Relaxed structures: Al7PAs6

In Al7PAs6, one P atom in 5 was replaced by Si or Sb. All runs used one cell of 70 atoms, in which the atoms and the lattice relaxed.

Al7PAs6 (Cm), relaxed in r2SCAN:
{"group": "Cm", "cell": {"a": 13.246, "b": 3.994, "c": 11.982, "beta": 95.76}, "sites": [["Al", "2a", 0.07, 0.5, 0.2802], ["Al", "2a", 0.1422, 0, 0.5696], ["Al", "2a", 0.2129, 0.5, 0.8577], ["Al", "2a", 0.2906, 0, 0.1421], ["Al", "2a", 0.3572, 0.5, 0.4281], ["Al", "2a", 0.4282, 0, 0.7165], ["Al", "2a", 0.499, 0.5, 0.0057], ["As", "2a", 0.0356, 0, 0.3894], ["As", "2a", 0.1064, 0.5, 0.6778], ["As", "2a", 0.1778, 0, 0.9662], ["As", "2a", 0.2509, 0.5, 0.2483], ["As", "2a", 0.3217, 0, 0.5365], ["As", "2a", 0.3928, 0.5, 0.825], ["P", "2a", 0.4647, 0, 0.1068]]}

Al7PAs6 (Cm), relaxed in PBEsol:
{"group": "Cm", "cell": {"a": 13.236, "b": 3.991, "c": 11.973, "beta": 95.76}, "sites": [["Al", "2a", 0.0699, 0.5, 0.2799], ["Al", "2a", 0.1421, 0, 0.5695], ["Al", "2a", 0.2127, 0.5, 0.8577], ["Al", "2a", 0.2909, 0, 0.142], ["Al", "2a", 0.3572, 0.5, 0.4281], ["Al", "2a", 0.4282, 0, 0.7167], ["Al", "2a", 0.499, 0.5, 0.006], ["As", "2a", 0.0356, 0, 0.3891], ["As", "2a", 0.1064, 0.5, 0.6777], ["As", "2a", 0.1777, 0, 0.9664], ["As", "2a", 0.2509, 0.5, 0.2482], ["As", "2a", 0.3218, 0, 0.5366], ["As", "2a", 0.3928, 0.5, 0.8254], ["P", "2a", 0.4648, 0, 0.1067]]}

Al7PAs6 (Cm), relaxed in r2SCAN+D4:
{"group": "Cm", "cell": {"a": 13.204, "b": 3.981, "c": 11.944, "beta": 95.76}, "sites": [["Al", "2a", 0.07, 0.5, 0.2802], ["Al", "2a", 0.1422, 0, 0.5696], ["Al", "2a", 0.2128, 0.5, 0.8577], ["Al", "2a", 0.2906, 0, 0.1421], ["Al", "2a", 0.3572, 0.5, 0.4282], ["Al", "2a", 0.4282, 0, 0.7165], ["Al", "2a", 0.499, 0.5, 0.0057], ["As", "2a", 0.0356, 0, 0.3894], ["As", "2a", 0.1064, 0.5, 0.6778], ["As", "2a", 0.1778, 0, 0.9662], ["As", "2a", 0.2509, 0.5, 0.2483], ["As", "2a", 0.3218, 0, 0.5365], ["As", "2a", 0.3928, 0.5, 0.8251], ["P", "2a", 0.4647, 0, 0.1068]]}

Al7PAs6 (Cm), relaxed in HSE06:
{"group": "Cm", "cell": {"a": 13.254, "b": 3.997, "c": 11.989, "beta": 95.76}, "sites": [["Al", "2a", 0.0699, 0.5, 0.28], ["Al", "2a", 0.1421, 0, 0.5696], ["Al", "2a", 0.2128, 0.5, 0.8577], ["Al", "2a", 0.2908, 0, 0.142], ["Al", "2a", 0.3571, 0.5, 0.4281], ["Al", "2a", 0.4282, 0, 0.7166], ["Al", "2a", 0.499, 0.5, 0.0059], ["As", "2a", 0.0356, 0, 0.3893], ["As", "2a", 0.1064, 0.5, 0.6778], ["As", "2a", 0.1778, 0, 0.9663], ["As", "2a", 0.2509, 0.5, 0.2482], ["As", "2a", 0.3218, 0, 0.5365], ["As", "2a", 0.3928, 0.5, 0.8252], ["P", "2a", 0.4648, 0, 0.1068]]}

Si substituting for P in Al7PAs6 (Cm), 1 in 5, relaxed in r2SCAN:
70
Lattice="1.2125 0 -11.9447 6.6248 -10.0077 -0.0045 -6.6248 -10.0077 0.0045" pbc="T T T"
As -1.19 -16.019 -11.541
As -1.197 -12.028 -11.524
As 5.455 -10.008 -11.534
As -1.197 -7.988 -11.524
As -1.19 -3.996 -11.541
Al 4.834 -12.008 -10.25
Al -1.768 -10.008 -10.254
Al 4.834 -8.007 -10.25
Al -1.799 -14.024 -10.245
Al -1.799 -5.992 -10.245
As 2.406 -16.01 -9.85
As 2.415 -12.028 -9.831
As -4.197 -10.008 -9.843
As 2.415 -7.987 -9.831
As 2.406 -4.005 -9.85
Al 1.82 -18.014 -8.559
Al 1.822 -10.008 -8.568
Al 1.82 -2.002 -8.559
Al 1.819 -14.017 -8.539
Al 1.819 -5.998 -8.539
As -0.596 -14.021 -8.104
As 6.034 -12.008 -8.1
As -0.59 -10.008 -8.096
As 6.034 -8.007 -8.1
As -0.596 -5.994 -8.104
Al -1.191 -16.014 -6.801
Al -1.193 -12.019 -6.821
Al 5.426 -10.008 -6.815
Al -1.193 -7.996 -6.821
Al -1.191 -4.001 -6.801
As 3.017 -14.016 -6.398
As -3.613 -12.009 -6.404
As 3.006 -10.008 -6.407
As -3.613 -8.006 -6.404
As 3.017 -5.999 -6.398
Al 2.422 -16.015 -5.107
Al 2.411 -12.011 -5.113
Al -4.22 -10.008 -5.119
Al 2.411 -8.005 -5.113
Al 2.422 -4 -5.107
As 0.01 -16.007 -4.655
As -0.006 -12.02 -4.675
As 6.616 -10.008 -4.659
As -0.006 -7.995 -4.675
As 0.01 -4.008 -4.655
Al -0.575 -18.006 -3.354
Al -0.586 -10.008 -3.376
Al -0.575 -2.01 -3.354
Al -0.58 -14.008 -3.344
Al -0.58 -6.007 -3.344
As -3.016 -14.008 -2.957
As 3.619 -12.02 -2.975
As -3.037 -10.008 -2.973
As 3.619 -7.996 -2.975
As -3.016 -6.008 -2.957
Al 2.942 -14.011 -1.701
Al -3.67 -12.006 -1.691
Al 2.97 -10.008 -1.712
Al -3.67 -8.009 -1.691
Al 2.942 -6.004 -1.701
P 0.599 -18.024 -1.277
P 0.596 -14.048 -1.271
Si 0.585 -10.008 -1.257
P 0.596 -5.967 -1.271
P 0.599 -1.991 -1.277
Al 0.017 -16.031 -0.071
Al 0.023 -12.043 -0.066
Al -6.593 -10.008 -0.061
Al 0.023 -7.973 -0.066
Al 0.017 -3.984 -0.071

Si substituting for P in Al7PAs6 (Cm), 1 in 5, relaxed in PBEsol:
70
Lattice="1.2153 0 -11.9377 6.6198 -9.9953 -0.0065 -6.6198 -9.9953 0.0065" pbc="T T T"
As -1.185 -16 -11.537
As -1.191 -12.016 -11.517
As 5.457 -9.995 -11.535
As -1.191 -7.975 -11.517
As -1.185 -3.99 -11.537
Al -1.797 -14.009 -10.238
Al 4.833 -11.991 -10.248
Al -1.76 -9.995 -10.248
Al 4.833 -8 -10.248
Al -1.797 -5.982 -10.238
As 2.404 -15.989 -9.847
As 2.415 -12.015 -9.831
As -4.188 -9.995 -9.839
As 2.415 -7.976 -9.831
As 2.404 -4.002 -9.847
Al 1.821 -17.992 -8.557
Al 1.825 -9.995 -8.568
Al 1.821 -1.999 -8.557
Al 1.819 -13.999 -8.534
Al 1.819 -5.991 -8.534
As -0.594 -14.005 -8.099
As 6.032 -11.993 -8.098
As -0.585 -9.995 -8.089
As 6.032 -7.998 -8.098
As -0.594 -5.986 -8.099
Al -1.186 -15.996 -6.794
Al -1.189 -12.005 -6.815
Al 5.423 -9.995 -6.811
Al -1.189 -7.985 -6.815
Al -1.186 -3.995 -6.794
As 3.018 -13.999 -6.395
As -3.608 -11.994 -6.4
As 3.004 -9.995 -6.406
As -3.608 -7.996 -6.4
As 3.018 -5.992 -6.395
Al 2.424 -15.995 -5.103
Al 2.411 -11.996 -5.109
Al -4.217 -9.995 -5.113
Al 2.411 -7.995 -5.109
Al 2.424 -3.996 -5.103
As 0.015 -15.985 -4.65
As -0.006 -12.004 -4.67
As 6.612 -9.995 -4.656
As -0.006 -7.987 -4.67
As 0.015 -4.006 -4.65
Al -0.581 -9.995 -3.366
Al -0.571 -17.981 -3.35
Al -0.577 -13.989 -3.337
Al -0.577 -6.001 -3.337
Al -0.571 -2.01 -3.35
As -3.012 -13.991 -2.952
As 3.622 -12.004 -2.974
As -3.03 -9.995 -2.971
As 3.622 -7.987 -2.974
As -3.012 -6 -2.952
Al 2.936 -13.991 -1.702
Al -3.669 -11.99 -1.688
Al 2.961 -9.995 -1.715
Al -3.669 -8.001 -1.688
Al 2.936 -5.999 -1.702
P 0.6 -18.003 -1.275
P 0.594 -14.03 -1.268
Si 0.588 -9.995 -1.253
P 0.594 -5.961 -1.268
P 0.6 -1.988 -1.275
Al 0.016 -16.013 -0.076
Al 0.02 -12.026 -0.07
Al -6.587 -9.995 -0.061
Al 0.02 -7.964 -0.07
Al 0.016 -3.978 -0.076

Si substituting for P in Al7PAs6 (Cm), 1 in 5, relaxed in r2SCAN+D4:
70
Lattice="1.2084 0 -11.9042 6.6027 -9.9775 -0.0044 -6.6027 -9.9775 0.0044" pbc="T T T"
As -1.185 -15.971 -11.502
As -1.193 -11.992 -11.485
As 5.438 -9.978 -11.495
As -1.193 -7.963 -11.485
As -1.185 -3.984 -11.502
Al -1.793 -13.982 -10.21
Al 4.818 -11.972 -10.216
Al -1.761 -9.978 -10.22
Al 4.818 -7.983 -10.216
Al -1.793 -5.973 -10.21
As 2.398 -15.962 -9.816
As 2.407 -11.992 -9.799
As -4.182 -9.978 -9.81
As 2.407 -7.963 -9.799
As 2.398 -3.993 -9.816
Al 1.814 -17.959 -8.531
Al 1.812 -13.975 -8.511
Al 1.816 -9.978 -8.541
Al 1.812 -5.98 -8.511
Al 1.814 -1.996 -8.531
As -0.594 -13.979 -8.076
As 6.014 -11.972 -8.073
As -0.588 -9.978 -8.068
As 6.014 -7.983 -8.073
As -0.594 -5.976 -8.076
Al -1.187 -15.966 -6.778
Al -1.189 -11.983 -6.797
Al 5.407 -9.978 -6.792
Al -1.189 -7.972 -6.797
Al -1.187 -3.989 -6.778
As 3.007 -13.974 -6.376
As -3.601 -11.973 -6.382
As 2.996 -9.978 -6.386
As -3.601 -7.982 -6.382
As 3.007 -5.981 -6.376
Al 2.414 -15.967 -5.09
Al 2.403 -11.974 -5.096
Al -4.207 -9.978 -5.102
Al 2.403 -7.981 -5.096
Al 2.414 -3.988 -5.09
As -0.007 -11.984 -4.658
As -0.007 -7.971 -4.658
As 0.01 -15.959 -4.639
As 6.593 -9.978 -4.643
As 0.01 -3.996 -4.639
Al -0.586 -9.978 -3.365
Al -0.573 -17.951 -3.343
Al -0.578 -13.966 -3.333
Al -0.578 -5.989 -3.333
Al -0.573 -2.004 -3.343
As 3.607 -11.983 -2.965
As -3.027 -9.978 -2.963
As 3.607 -7.972 -2.965
As -3.006 -13.966 -2.947
As -3.006 -5.989 -2.947
Al 2.933 -13.969 -1.696
Al -3.657 -11.97 -1.686
Al 2.962 -9.978 -1.705
Al -3.657 -7.985 -1.686
Al 2.933 -5.986 -1.696
P 0.597 -17.971 -1.272
P 0.594 -14.007 -1.266
Si 0.582 -9.978 -1.251
P 0.594 -5.948 -1.266
P 0.597 -1.985 -1.272
Al 0.017 -15.984 -0.071
Al 0.024 -12.009 -0.067
Al -6.57 -9.978 -0.061
Al 0.024 -7.946 -0.067
Al 0.017 -3.971 -0.071

Si substituting for P in Al7PAs6 (Cm), 1 in 5, relaxed in HSE06:
70
Lattice="1.2191 0 -11.9635 6.6209 -10.0164 -0.0085 -6.6209 -10.0164 0.0085" pbc="T T T"
As -1.182 -16.033 -11.559
As 5.447 -10.016 -11.558
As -1.182 -3.999 -11.559
As -1.19 -12.039 -11.539
As -1.19 -7.994 -11.539
Al -1.79 -14.037 -10.26
Al 4.837 -12.02 -10.269
Al -1.76 -10.016 -10.271
Al 4.837 -8.013 -10.269
Al -1.79 -5.996 -10.26
As 2.41 -16.024 -9.868
As -4.195 -10.016 -9.859
As 2.41 -4.008 -9.868
As 2.418 -12.042 -9.845
As 2.418 -7.991 -9.845
Al 1.825 -18.028 -8.575
Al 1.824 -14.032 -8.553
Al 1.828 -10.016 -8.585
Al 1.824 -6.001 -8.553
Al 1.825 -2.004 -8.575
As -0.591 -14.035 -8.116
As 6.035 -12.019 -8.115
As -0.587 -10.016 -8.107
As 6.035 -8.014 -8.115
As -0.591 -5.997 -8.116
Al -1.185 -16.028 -6.81
Al -1.187 -12.032 -6.833
Al 5.43 -10.016 -6.829
Al -1.187 -8.001 -6.833
Al -1.185 -4.005 -6.81
As 3.019 -14.031 -6.409
As -3.608 -12.02 -6.411
As 3.008 -10.016 -6.418
As -3.608 -8.013 -6.411
As 3.019 -6.001 -6.409
Al 2.424 -16.03 -5.115
Al 2.414 -12.024 -5.127
Al -4.207 -10.016 -5.124
Al 2.414 -8.009 -5.127
Al 2.424 -4.003 -5.115
As 0.011 -16.02 -4.659
As -0.004 -12.034 -4.683
As 6.617 -10.016 -4.665
As -0.004 -7.999 -4.683
As 0.011 -4.012 -4.659
Al -0.57 -18.021 -3.358
Al -0.567 -10.016 -3.391
Al -0.57 -2.012 -3.358
Al -0.577 -14.02 -3.345
Al -0.577 -6.013 -3.345
As -3.014 -14.02 -2.958
As 3.615 -12.031 -2.982
As -3.026 -10.016 -2.971
As 3.615 -8.002 -2.982
As -3.014 -6.013 -2.958
Al 2.938 -14.024 -1.704
Al -3.665 -12.017 -1.691
Al 2.969 -10.016 -1.73
Al -3.665 -8.016 -1.691
Al 2.938 -6.008 -1.704
P 0.599 -18.041 -1.279
P 0.594 -14.061 -1.271
Si 0.573 -10.016 -1.25
P 0.594 -5.972 -1.271
P 0.599 -1.992 -1.279
Al 0.018 -16.046 -0.074
Al 0.028 -12.056 -0.065
Al -6.592 -10.016 -0.064
Al 0.028 -7.977 -0.065
Al 0.018 -3.987 -0.074

Sb substituting for P in Al7PAs6 (Cm), 1 in 5, relaxed in r2SCAN:
70
Lattice="1.2086 0 -11.963 6.6465 -10.0205 -0.0001 -6.6465 -10.0205 0.0001" pbc="T T T"
Al 1.181 -12.197 -11.928
Al 1.181 -7.844 -11.928
As -1.2 -16.04 -11.561
As -1.2 -4.001 -11.561
As -1.238 -12.054 -11.533
As 5.505 -10.02 -11.527
As -1.238 -7.987 -11.533
Al -1.831 -14.053 -10.255
Al 4.851 -12.028 -10.26
Al -1.781 -10.02 -10.252
Al 4.851 -8.013 -10.26
Al -1.831 -5.988 -10.255
As 2.396 -16.028 -9.859
As -4.203 -10.02 -9.854
As 2.396 -4.013 -9.859
As 2.427 -12.053 -9.818
As 2.427 -7.988 -9.818
Al 1.818 -18.039 -8.567
Al 1.81 -10.02 -8.569
Al 1.818 -2.002 -8.567
Al 1.815 -14.043 -8.532
Al 1.815 -5.997 -8.532
As -0.608 -14.046 -8.124
As 6.049 -12.021 -8.11
As -0.597 -10.02 -8.106
As 6.049 -8.019 -8.11
As -0.608 -5.995 -8.124
Al -1.197 -16.039 -6.814
Al -1.211 -12.046 -6.847
Al 5.433 -10.02 -6.824
Al -1.211 -7.995 -6.847
Al -1.197 -4.002 -6.814
As 3.029 -14.034 -6.398
As -3.631 -12.025 -6.42
As 3.012 -10.02 -6.422
As -3.631 -8.016 -6.42
As 3.029 -6.007 -6.398
Al 2.432 -16.035 -5.117
Al 2.419 -12.021 -5.125
Al -4.265 -10.02 -5.142
Al 2.419 -8.02 -5.125
Al 2.432 -4.006 -5.117
As 0.019 -16.023 -4.67
As -0.01 -12.056 -4.709
As 6.623 -10.02 -4.673
As -0.01 -7.985 -4.709
As 0.019 -4.018 -4.67
Al -0.691 -10.02 -3.531
Al -0.563 -18.021 -3.371
Al -0.591 -14.033 -3.354
Al -0.591 -6.008 -3.354
Al -0.563 -2.02 -3.371
As -3.028 -14.028 -2.965
As 3.655 -12.056 -2.996
As -3.088 -10.02 -2.997
As 3.655 -7.985 -2.996
As -3.028 -6.013 -2.965
Al 2.959 -14.03 -1.697
Al -3.686 -12.028 -1.701
Al 3.159 -10.02 -1.732
Al -3.686 -8.013 -1.701
Al 2.959 -6.011 -1.697
P 0.607 -18.054 -1.283
P 0.6 -14.091 -1.28
Sb 0.598 -10.02 -1.274
P 0.6 -5.949 -1.28
P 0.607 -1.987 -1.283
Al 0.017 -16.071 -0.069
Al -6.59 -10.02 -0.05
Al 0.017 -3.97 -0.069

Sb substituting for P in Al7PAs6 (Cm), 1 in 5, relaxed in PBEsol:
70
Lattice="1.2075 0 -11.953 6.6411 -10.0123 0 -6.6411 -10.0123 0" pbc="T T T"
Al 1.179 -12.191 -11.92
Al 1.179 -7.834 -11.92
As -1.198 -16.027 -11.554
As -1.198 -3.998 -11.554
As -1.237 -12.044 -11.524
As 5.503 -10.012 -11.517
As -1.237 -7.981 -11.524
Al 4.849 -12.019 -10.252
Al 4.849 -8.006 -10.252
Al -1.831 -14.043 -10.247
Al -1.774 -10.012 -10.242
Al -1.831 -5.982 -10.247
As 2.391 -16.013 -9.853
As 2.391 -4.012 -9.853
As 2.426 -12.044 -9.812
As -4.196 -10.012 -9.849
As 2.426 -7.981 -9.812
Al 1.818 -18.024 -8.563
Al 1.808 -10.012 -8.566
Al 1.818 -2.001 -8.563
Al 1.814 -14.031 -8.524
Al 1.814 -5.993 -8.524
As -0.608 -14.035 -8.118
As 6.045 -12.011 -8.103
As -0.595 -10.012 -8.094
As 6.045 -8.013 -8.103
As -0.608 -5.989 -8.118
Al -1.195 -16.026 -6.807
Al -1.211 -12.037 -6.839
Al 5.428 -10.012 -6.817
Al -1.211 -7.987 -6.839
Al -1.195 -3.999 -6.807
As 3.028 -14.021 -6.392
As -3.629 -12.014 -6.415
As 3.007 -10.012 -6.42
As -3.629 -8.01 -6.415
As 3.028 -6.003 -6.392
Al 2.432 -16.022 -5.111
Al 2.417 -12.01 -5.121
Al -4.265 -10.012 -5.138
Al 2.417 -8.015 -5.121
Al 2.432 -4.003 -5.111
As 0.02 -16.007 -4.663
As -0.01 -12.048 -4.703
As 6.613 -10.012 -4.666
As -0.01 -7.977 -4.703
As 0.02 -4.017 -4.663
Al -0.693 -10.012 -3.528
Al -0.561 -18.005 -3.365
Al -0.561 -2.02 -3.365
Al -0.591 -14.021 -3.347
Al -0.591 -6.004 -3.347
As -3.026 -14.017 -2.96
As 3.652 -12.047 -2.994
As -3.088 -10.012 -2.993
As 3.652 -7.978 -2.994
As -3.026 -6.007 -2.96
Al 2.952 -14.017 -1.695
Al -3.686 -12.018 -1.699
Al 3.157 -10.012 -1.731
Al -3.686 -8.007 -1.699
Al 2.952 -6.008 -1.695
P 0.606 -18.04 -1.281
P 0.599 -14.082 -1.279
Sb 0.597 -10.012 -1.271
P 0.599 -5.942 -1.279
P 0.606 -1.984 -1.281
Al 0.017 -16.06 -0.073
Al -6.582 -10.012 -0.052
Al 0.017 -3.964 -0.073

Sb substituting for P in Al7PAs6 (Cm), 1 in 5, relaxed in r2SCAN+D4:
70
Lattice="1.2047 0 -11.9242 6.625 -9.988 -0.0001 -6.625 -9.988 0.0001" pbc="T T T"
Al 1.177 -12.158 -11.889
Al 1.177 -7.818 -11.889
As -1.196 -15.988 -11.524
As -1.234 -12.014 -11.496
As 5.488 -9.988 -11.489
As -1.234 -7.962 -11.496
As -1.196 -3.988 -11.524
Al -1.825 -14.008 -10.222
Al 4.836 -11.989 -10.226
Al -1.774 -9.988 -10.219
Al 4.836 -7.987 -10.226
Al -1.825 -5.968 -10.222
As 2.387 -15.976 -9.827
As 2.42 -12.014 -9.786
As -4.189 -9.988 -9.823
As 2.42 -7.962 -9.786
As 2.387 -4 -9.827
Al 1.812 -17.98 -8.54
Al 1.809 -13.998 -8.504
Al 1.804 -9.988 -8.542
Al 1.809 -5.978 -8.504
Al 1.812 -1.996 -8.54
As -0.606 -14.001 -8.098
As 6.03 -11.982 -8.084
As -0.595 -9.988 -8.079
As 6.03 -7.994 -8.084
As -0.606 -5.975 -8.098
Al -1.193 -15.987 -6.792
Al -1.207 -12.007 -6.824
Al 5.415 -9.988 -6.802
Al -1.207 -7.969 -6.824
Al -1.193 -3.989 -6.792
As 3.02 -13.988 -6.377
As -3.619 -11.986 -6.399
As 3.001 -9.988 -6.401
As -3.619 -7.99 -6.399
As 3.02 -5.988 -6.377
Al 2.424 -15.983 -5.1
Al 2.411 -11.982 -5.109
Al -4.252 -9.988 -5.126
Al 2.411 -7.994 -5.109
Al 2.424 -3.993 -5.1
As 0.019 -15.97 -4.654
As -0.01 -12.018 -4.694
As 6.601 -9.988 -4.657
As -0.01 -7.958 -4.694
As 0.019 -4.006 -4.654
Al -0.69 -9.988 -3.521
Al -0.561 -17.962 -3.36
Al -0.561 -2.014 -3.36
Al -0.589 -13.987 -3.343
Al -0.589 -5.989 -3.343
As -3.018 -13.983 -2.955
As 3.643 -12.017 -2.986
As -3.078 -9.988 -2.987
As 3.643 -7.959 -2.986
As -3.018 -5.993 -2.955
Al 2.949 -13.984 -1.691
Al -3.674 -11.989 -1.695
Al 3.149 -9.988 -1.727
Al -3.674 -7.987 -1.695
Al 2.949 -5.992 -1.691
P 0.605 -17.995 -1.279
P 0.598 -14.047 -1.276
Sb 0.596 -9.988 -1.269
P 0.598 -5.929 -1.276
P 0.605 -1.981 -1.279
Al 0.017 -16.02 -0.069
Al 0.017 -3.956 -0.069
Al -6.568 -9.988 -0.05

Sb substituting for P in Al7PAs6 (Cm), 1 in 5, relaxed in HSE06:
70
Lattice="1.2087 0 -11.969 6.6502 -10.0263 0.0002 -6.6502 -10.0263 -0.0002" pbc="T T T"
Al 1.182 -12.204 -11.938
Al 1.182 -7.849 -11.938
As -1.201 -16.049 -11.568
As -1.201 -4.003 -11.568
As -1.238 -12.06 -11.54
As 5.508 -10.026 -11.534
As -1.238 -7.992 -11.54
Al -1.832 -14.061 -10.26
Al 4.854 -12.035 -10.265
Al -1.78 -10.026 -10.258
Al 4.854 -8.018 -10.265
Al -1.832 -5.991 -10.26
As 2.397 -16.037 -9.865
As -4.205 -10.026 -9.862
As 2.397 -4.016 -9.865
As 2.428 -12.06 -9.825
As 2.428 -7.992 -9.825
Al 1.819 -18.049 -8.573
Al 1.811 -10.026 -8.575
Al 1.819 -2.004 -8.573
Al 1.816 -14.051 -8.537
Al 1.816 -6.001 -8.537
As -0.608 -14.054 -8.128
As 6.053 -12.029 -8.114
As -0.597 -10.026 -8.108
As 6.053 -8.024 -8.114
As -0.608 -5.998 -8.128
Al -1.198 -16.048 -6.817
Al -1.212 -12.053 -6.849
Al 5.436 -10.026 -6.826
Al -1.212 -8 -6.849
Al -1.198 -4.005 -6.817
As 3.031 -14.041 -6.401
As -3.634 -12.032 -6.423
As 3.013 -10.026 -6.426
As -3.634 -8.021 -6.423
As 3.031 -6.011 -6.401
Al 2.433 -16.044 -5.119
Al 2.42 -12.027 -5.127
Al -4.268 -10.026 -5.145
Al 2.42 -8.025 -5.127
Al 2.433 -4.009 -5.119
As 0.019 -16.031 -4.67
As -0.01 -12.063 -4.709
As 6.626 -10.026 -4.673
As -0.01 -7.99 -4.709
As 0.019 -4.021 -4.67
Al -0.692 -10.026 -3.53
Al -0.563 -18.031 -3.369
Al -0.592 -14.041 -3.353
Al -0.592 -6.012 -3.353
Al -0.563 -2.021 -3.369
As -3.031 -14.037 -2.966
As 3.656 -12.063 -2.996
As -3.09 -10.026 -2.997
As 3.656 -7.99 -2.996
As -3.031 -6.016 -2.966
Al 2.957 -14.037 -1.697
Al -3.691 -12.035 -1.702
Al 3.157 -10.026 -1.733
Al -3.691 -8.017 -1.702
Al 2.957 -6.015 -1.697
P 0.607 -18.064 -1.283
P 0.6 -14.1 -1.28
Sb 0.598 -10.026 -1.274
P 0.6 -5.953 -1.28
P 0.607 -1.989 -1.283
Al 0.018 -16.081 -0.072
Al -6.592 -10.026 -0.053
Al 0.018 -3.972 -0.072
